Relaxed structures: FeMnPdNi

A uniaxial stress strained FeMnPdNi along [010]. Positive strain is tensile. Indices refer to the conventional cell of the ordered crystal (Pmmm). On the tetragonal axes of the simpler crystal in which Fe and Ni aren't told apart, [010] is of the type <100>. The atoms and the rest of the lattice relaxed, so that the only stress is the imposed one.

FeMnPdNi (Pmmm), -2% uniaxial strain along [010], spin-polarized, relaxed in PBE (VASP):
{"group": "Pmmm", "cell": {"a": 3.67, "b": 3.712, "c": 3.837}, "sites": [["Fe", "1a", 0, 0, 0], ["Mn", "1g", 0, 0.5, 0.5], ["Ni", "1f", 0.5, 0.5, 0], ["Pd", "1d", 0.5, 0, 0.5]]}

FeMnPdNi (Pmmm), -1% uniaxial strain along [010], spin-polarized, relaxed in PBE (VASP):
{"group": "Pmmm", "cell": {"a": 3.657, "b": 3.75, "c": 3.822}, "sites": [["Fe", "1a", 0, 0, 0], ["Mn", "1g", 0, 0.5, 0.5], ["Ni", "1f", 0.5, 0.5, 0], ["Pd", "1d", 0.5, 0, 0.5]]}

FeMnPdNi (Pmmm), +1% uniaxial strain along [010], spin-polarized, relaxed in PBE (VASP):
{"group": "Pmmm", "cell": {"a": 3.632, "b": 3.793, "c": 3.825}, "sites": [["Fe", "1a", 0, 0, 0], ["Mn", "1g", 0, 0.5, 0.5], ["Ni", "1d", 0.5, 0, 0.5], ["Pd", "1f", 0.5, 0.5, 0]]}

FeMnPdNi (Pmmm), +2% uniaxial strain along [010], spin-polarized, relaxed in PBE (VASP):
{"group": "Pmmm", "cell": {"a": 3.62, "b": 3.78, "c": 3.863}, "sites": [["Fe", "1a", 0, 0, 0], ["Mn", "1g", 0, 0.5, 0.5], ["Ni", "1d", 0.5, 0, 0.5], ["Pd", "1f", 0.5, 0.5, 0]]}

FeMnPdNi (Pmmm), +2% uniaxial strain along [010], other dimensions held, spin-polarized, relaxed in PBE (VASP):
{"group": "Pmmm", "cell": {"a": 3.645, "b": 3.807, "c": 3.863}, "sites": [["Fe", "1a", 0, 0, 0], ["Mn", "1g", 0, 0.5, 0.5], ["Ni", "1d", 0.5, 0, 0.5], ["Pd", "1f", 0.5, 0.5, 0]]}
